Relaxed structures: Ca2Ge3O8

In Ca2Ge3O8, every Ge atom was replaced by Si or Pb. Each began in the structure of Ca2Ge3O8, and the atoms and the lattice relaxed within its symmetry.

Ca2Ge3O8 (C2/m), relaxed in PBEsol (VASP):
{"group": "C2/m", "cell": {"a": 11.118, "b": 5.894, "c": 4.938, "beta": 110.14}, "sites": [["Ca", "4i", 0.2227, 0.5, 0.1638], ["Ge", "2a", 0, 0, 0], ["Ge", "4h", 0, 0.264, 0.5], ["O", "4i", 0.0981, 0, 0.4039], ["O", "4i", 0.1061, 0.5, 0.461], ["O", "8j", 0.0995, 0.2207, 0.8906]]}

Ca2Ge3O8 (C2/m), relaxed in r2SCAN (VASP):
{"group": "C2/m", "cell": {"a": 11.167, "b": 5.889, "c": 4.933, "beta": 110.13}, "sites": [["Ca", "4i", 0.223, 0.5, 0.1648], ["Ge", "2a", 0, 0, 0], ["Ge", "4h", 0, 0.2639, 0.5], ["O", "4i", 0.0971, 0, 0.4032], ["O", "4i", 0.1053, 0.5, 0.4618], ["O", "8j", 0.0981, 0.2204, 0.8898]]}

Ca2Si3O8 (C2/m), relaxed in PBEsol (VASP):
{"group": "C2/m", "cell": {"a": 10.972, "b": 5.594, "c": 4.683, "beta": 109.66}, "sites": [["Ca", "4i", 0.224, 0.5, 0.1673], ["O", "4i", 0.094, 0, 0.3975], ["O", "4i", 0.1012, 0.5, 0.464], ["O", "8j", 0.092, 0.2202, 0.8848], ["Si", "2a", 0, 0, 0], ["Si", "4h", 0, 0.265, 0.5]]}

Ca2Si3O8 (C2/m), relaxed in r2SCAN (VASP):
{"group": "C2/m", "cell": {"a": 11.021, "b": 5.596, "c": 4.672, "beta": 109.69}, "sites": [["Ca", "4i", 0.2242, 0.5, 0.1677], ["O", "4i", 0.0934, 0, 0.3963], ["O", "4i", 0.1002, 0.5, 0.4646], ["O", "8j", 0.0907, 0.2197, 0.8834], ["Si", "2a", 0, 0, 0], ["Si", "4h", 0, 0.2656, 0.5]]}

Ca2Pb3O8 (C2/m), relaxed in HSE06 (VASP):
{"group": "C2/m", "cell": {"a": 11.544, "b": 6.605, "c": 5.543, "beta": 110.81}, "sites": [["Ca", "4i", 0.2192, 0.5, 0.1508], ["O", "4i", 0.105, 0, 0.4193], ["O", "4i", 0.1074, 0.5, 0.4267], ["O", "8j", 0.1145, 0.2199, 0.9004], ["Pb", "2a", 0, 0, 0], ["Pb", "4h", 0, 0.262, 0.5]]}

Ca2Pb3O8 (C2/m), relaxed in PBEsol (VASP):
{"group": "C2/m", "cell": {"a": 11.513, "b": 6.62, "c": 5.56, "beta": 110.91}, "sites": [["Ca", "4i", 0.2193, 0.5, 0.1496], ["O", "4i", 0.1081, 0, 0.4224], ["O", "4i", 0.1096, 0.5, 0.4255], ["O", "8j", 0.1175, 0.2206, 0.9035], ["Pb", "2a", 0, 0, 0], ["Pb", "4h", 0, 0.262, 0.5]]}

Ca2Pb3O8 (C2/m), relaxed in r2SCAN (VASP):
{"group": "C2/m", "cell": {"a": 11.581, "b": 6.64, "c": 5.565, "beta": 111.06}, "sites": [["Ca", "4i", 0.2199, 0.5, 0.1513], ["O", "4i", 0.1069, 0, 0.4222], ["O", "4i", 0.1092, 0.5, 0.4278], ["O", "8j", 0.116, 0.2205, 0.9033], ["Pb", "2a", 0, 0, 0], ["Pb", "4h", 0, 0.2623, 0.5]]}

Ca2Si3O8 (C2/m), held on the lattice of Ca2Ge3O8, relaxed in HSE06 (VASP):
{"group": "C2/m", "cell": {"a": 11.158, "b": 5.883, "c": 4.92, "beta": 110.16}, "sites": [["Ca", "4i", 0.2188, 0.5, 0.1672], ["O", "4i", 0.0941, 0, 0.3909], ["O", "4i", 0.0975, 0.5, 0.4652], ["O", "8j", 0.0884, 0.2156, 0.8724], ["Si", "2a", 0, 0, 0], ["Si", "4h", 0, 0.2673, 0.5]]}

Ca2Si3O8 (C2/m), held on the lattice of Ca2Ge3O8, relaxed in PBEsol (VASP):
{"group": "C2/m", "cell": {"a": 11.118, "b": 5.894, "c": 4.938, "beta": 110.14}, "sites": [["Ca", "4i", 0.2189, 0.5, 0.1656], ["O", "4i", 0.0945, 0, 0.3934], ["O", "4i", 0.0988, 0.5, 0.465], ["O", "8j", 0.09, 0.2163, 0.875], ["Si", "2a", 0, 0, 0], ["Si", "4h", 0, 0.2663, 0.5]]}

Ca2Si3O8 (C2/m), held on the lattice of Ca2Ge3O8, relaxed in r2SCAN (VASP):
{"group": "C2/m", "cell": {"a": 11.167, "b": 5.889, "c": 4.933, "beta": 110.13}, "sites": [["Ca", "4i", 0.2196, 0.5, 0.1674], ["O", "4i", 0.0946, 0, 0.3906], ["O", "4i", 0.0979, 0.5, 0.4655], ["O", "8j", 0.0885, 0.2161, 0.8725], ["Si", "2a", 0, 0, 0], ["Si", "4h", 0, 0.2679, 0.5]]}
